Relaxed structures: In2GaAs2Sb

Films of In2GaAs2Sb with (11-20) faces were cut to different thicknesses. Each has the bulk's composition, and bare surfaces. Indices refer to the conventional cell of the ordered crystal (P3m1). The in-plane lattice was held at the bulk's, and all atoms relaxed.

In2GaAs2Sb (P3m1), relaxed in PBEsol (Quantum ESPRESSO):
{"group": "P3m1", "cell": {"a": 4.306, "c": 10.624}, "sites": [["As", "1b", "1/3", "2/3", 0.0051], ["As", "1c", "2/3", "1/3", 0.6729], ["Ga", "1a", 0, 0, 0.0703], ["In", "1b", "1/3", "2/3", 0.7561], ["In", "1c", "2/3", "1/3", 0.4266], ["Sb", "1a", 0, 0, 0.3191]]}

The (11-20) surface of In2GaAs2Sb (P3m1), 4.3 Å film, relaxed in PBEsol (Quantum ESPRESSO):
12
Lattice="10.6239 0 0 0 7.4563 0 0 0 15.1543" pbc="T T F"
Sb 7.323 6.329 5.996
As 3.669 1.499 6.216
As 0.046 3.928 6.483
In 6.056 1.056 7.231
Ga 9.632 6.018 7.247
In 2.49 3.539 7.37
In 2.49 7.267 7.784
Ga 9.632 2.29 7.907
In 6.056 4.784 7.924
As 0.046 0.199 8.672
As 3.669 5.227 8.938
Sb 7.323 2.601 9.159

The (11-20) surface of In2GaAs2Sb (P3m1), 6.5 Å film, relaxed in PBEsol (Quantum ESPRESSO):
18
Lattice="10.6239 0 0 0 7.4563 0 0 0 17.3085" pbc="T T F"
Sb 7.241 6.097 6.045
As 3.417 1.195 6.245
As 10.543 3.796 6.462
In 5.985 1.035 6.768
In 2.498 3.547 6.935
Ga 9.688 6.038 7.044
As 0.039 0.213 8.654
In 2.739 0.223 8.654
Sb 7.305 2.627 8.654
Ga 9.987 2.718 8.654
As 3.697 5.177 8.654
In 6.383 5.279 8.654
Ga 9.688 6.038 10.264
In 2.498 3.547 10.373
In 5.985 1.035 10.541
As 10.543 3.796 10.846
As 3.417 1.195 11.063
Sb 7.241 6.097 11.264

The (11-20) surface of In2GaAs2Sb (P3m1), 8.6 Å film, relaxed in PBEsol (Quantum ESPRESSO):
24
Lattice="10.6239 0 0 0 7.4563 0 0 0 19.4628" pbc="T T F"
Sb 7.299 6.146 5.913
As 3.442 1.22 6.205
As 10.504 3.775 6.559
In 5.983 0.973 6.852
In 2.431 3.472 7.1
Ga 9.637 6.008 7.176
In 6.248 5.136 8.342
In 2.706 0.126 8.501
As 0.033 0.152 8.747
Sb 7.247 2.565 8.747
Ga 9.903 2.604 8.655
As 3.622 5.105 8.737
As 3.622 1.377 10.726
As 0.033 3.88 10.716
Sb 7.247 6.293 10.716
Ga 9.903 6.332 10.808
In 2.706 3.854 10.962
In 6.248 1.408 11.121
Ga 9.637 2.28 12.287
In 2.431 7.2 12.363
In 5.983 4.702 12.611
As 10.504 0.047 12.904
As 3.442 4.949 13.258
Sb 7.299 2.418 13.55
